Computed properties of Co3NiPtCu3Al8 (Pmm2)

Co3NiPtCu3Al8 was built from Co3Pt2Cu3Al8 (Pmm2; itself made from PtNi3Al4 by substitution) by replacing 50% of the Pt by Ni in an ordered pattern.

VASP relaxed the cell in PBEsol, with PBE PAW potentials (Al, Co, Ni, Cu, Pt), a 500 eV cutoff, Gaussian smearing of 0.1 eV. A copy was also relaxed with the machine-learned potential MACE-MPA-0.

Computing times, on virtual CPUs of a shared Intel Xeon server
Method | k-points | One run
PBEsol (VASP) | 11×5×3 | 3.3 min on 12 CPUs
SCAN (VASP) | 11×5×3 | 23 min on 6 CPUs
MACE-MPA-0 | n/a | under 1 s on 1 CPU
One run is the wall time to compute the 16-atom cell from scratch, at fixed geometry with those k-points, plus any analysis of its bands, orbitals and charges, which differs between methods.

Bulk Co3NiPtCu3Al8 was computed with parallel spins. At its relaxed geometry under PBEsol, one antiparallel start ends within 15 meV per magnetic atom, so the true order is left open. The k-mesh alone can make changes of about 3% in the density of states, so its trend here is hardly resolved.

Formation energy (eV/atom): PBEsol gives −0.520, MACE-MPA-0 gives −0.505
Spin moment per atom (μB): PBEsol gives 0.05
Volume per atom (Å³): PBEsol gives 12.31, MACE-MPA-0 gives 12.54
Bulk modulus (GPa): MACE-MPA-0 gives 165

It has no band gap in PBEsol. The force field EAM has no result, as it relaxes the crystal to another structure.

At 0 K, MACE-MPA-0 finds no imaginary vibration in a supercell of 32 atoms.

data_Co3NiPtCu3Al8
_symmetry_space_group_name_H-M 'Pmm2'
_symmetry_Int_Tables_number 25
_cell_length_a 2.885
_cell_length_b 5.898
_cell_length_c 11.58
_cell_angle_alpha 90
_cell_angle_beta 90
_cell_angle_gamma 90
loop_
_atom_site_label
_atom_site_fract_x
_atom_site_fract_y
_atom_site_fract_z
Al1 0 0.2362 0.1363
Al2 0 0.2355 0.8766
Al3 0 0.2629 0.6164
Al4 0 0.2608 0.371
Co1 0.5 0 0.2584
Co2 0.5 0.5 0.4951
Co3 0.5 0.5 0.2495
Cu1 0.5 0 0.7395
Cu2 0.5 0 0.4962
Cu3 0.5 0.5 0.7517
Ni1 0.5 0 0.0041
Pt1 0.5 0.5 0.0048